In2GaAsSb2 (C2/m)

In2GaAsSb2 was modelled from In2GaAsSb2 (Imm2; itself made from InSb by substitution) by rearranging the As and Sb atoms into a pattern of space group C2.

VASP relaxed the cell in PBEsol, with PBE PAW potentials (Ga_d, As, In_d, Sb), a 450 eV cutoff, Gaussian smearing of 0.1 eV. A copy was also relaxed with the machine-learned potential PET-MAD-S 1.6.

Computing times, on virtual CPUs of a shared Intel Xeon server
Method | k-points | One run
PBEsol (VASP) | 7×7×7 | 2.7 min on 8 CPUs
TPSS (VASP) | 7×7×7 | 8.2 min on 8 CPUs
PET-MAD-S 1.6 | n/a | under 1 s on 1 CPU
One run is the wall time to compute the 12-atom cell from scratch, at fixed geometry with those k-points, plus any analysis of its bands, orbitals and charges, which differs between methods.

A machine-learned potential finds that this structure, once disturbed, distorts and gains at least 23 meV per atom. The density of states is a broadened average over interpolated bands, and can be 20% or more from the value at the Fermi level itself.

Property | Method and value
Formation energy (eV/atom) | PBEsol gives −0.001, PET-MAD-S 1.6 gives −0.023
Volume per atom (Å³) | PBEsol gives 24.41, PET-MAD-S 1.6 gives 24.87
Bulk modulus (GPa) | PET-MAD-S 1.6 gives 55
Density of states within 0.4 eV of E_F (states/eV per atom) | PBEsol gives 0.51

It has no band gap in PBEsol.

At 0 K, PET-MAD-S 1.6 finds no imaginary vibration at the zone centre.

The crystal is monoclinic (C2/m). Its primitive cell in fractional coordinates:
a, b, c = 7.022, 7.218, 7.033 Å; α, β, γ = 99.11°, 119.95°, 71.51°
Ga 0.6308 0.0334 0.3333
Ga 0.2025 0.4666 0.3333
As 0.5754 0.25 0.6508
As 0.2579 0.25 0.0159
Sb 0.0632 0.75 0.6265
Sb 0.7701 0.75 0.0402
Sb 0.9167 0.25 0.3333
Sb 0.4167 0.75 0.3333
In 0.9935 0.0115 0.9753
In 0.4818 0.4885 0.9753
In 0.8398 0.4885 0.6914
In 0.3516 0.0115 0.6914